Crystal record: MgCr7O12 (Im-3)

The starting structure is that of Mn7CdO12 (Im-3), with Mn replaced by Cr, and Cd replaced by Mg.

VASP relaxed the atoms and the lattice in PBE+U, with PBE PAW potentials (O, Mg, Cr_pv), a 520 eV cutoff, Gaussian smearing of 0.05 eV, U = 3.7 eV on Cr d and 4×4×4 k-points along the computed cell's own vectors. r2SCAN was run once at that geometry, with no U, from the same starting spins. Its potential for Cr has the 3p shell in the core. The spins are collinear and spin–orbit coupling is left out, so no moment has an orbital part. An atom's moment is the part within a sphere round it, so the atoms' moments needn't add up to the cell's. In a test, such moments on V to Ni lay typically 0.2 to 0.4 μB from measured ordered moments. In a test, a search of spin orders like the one below ended with antiparallel spins for three in four known antiferromagnets, and with parallel ones for seven in eight ferromagnets.

Computing times, on virtual CPUs of a shared server
Method | k-points | Work | Runs | Total CPU time
PBE+U (VASP) | 4×4×4 | 1 cell of 20 atoms, relaxed | 5 | 94 min
r2SCAN (VASP) | 4×4×4 | 1 cell of 20 atoms, fixed geometry | 1 | 13 min
A total includes any relaxation, mostly from another method's geometry, and further runs for band edges, spin states, other properties or references, whose cells and meshes can differ.

A machine-learned potential finds that the relaxed structure, once disturbed, distorts and gains about 76 meV per atom or more. In a metal, r2SCAN tends to overstate moments. The PBE+U formation energy is against the pure elements, each relaxed by the same method but with no U on Cr. It includes the fitted corrections of Wang et al. (2021) that the Materials Project uses: −0.687 eV for each O and −1.999 eV for each Cr. In a test on known compounds, such values lay typically 0.05 eV per atom from measured enthalpies, and over 0.18 in one case of ten. It doesn't show whether the crystal is stable against other compounds.

Net spin moment of the 20-atom cell: PBE+U gives 20.00 μB, r2SCAN gives 20.00 μB
Formation energy: PBE+U gives −2.147 eV/atom
Volume: PBE+U gives 10.31 Å³ per atom

In PBE+U the state given has parallel spins, and no gap or one of under 0.1 eV. Its spins started with sizes of 4 μB on Cr. The crystal was first relaxed from a start with parallel spins, and two other patterns of signs were then tried at that geometry. The first state is the one given. The nearest other had antiparallel spins that don't cancel, with a net moment of 2.00 μB for this cell, and lay 44 meV per atom of Cr above it. An order that wasn't tried may lie lower. The relaxation kept the symmetry of the atoms and their starting spins. Any distortions of under 0.02 Å were then averaged out.

The crystal is cubic, Im-3 (No. 204), with a = 7.443 Å. These and the sites are of the conventional cell, and the computed one has 20 atoms.

Element | Site | Position | Spin moment in PBE+U (μB) | Spin moment in r2SCAN (μB)
O | 24g | 0, 0.1803, 0.3077 | −0.09 | −0.05
Mg | 2a | 0, 0, 0 | 0.01 | 0.01
Cr | 6b | 0, 0, 1/2 | 3.06 | 3.04
Cr | 8c | 1/4, 1/4, 1/4 | 2.83 | 2.72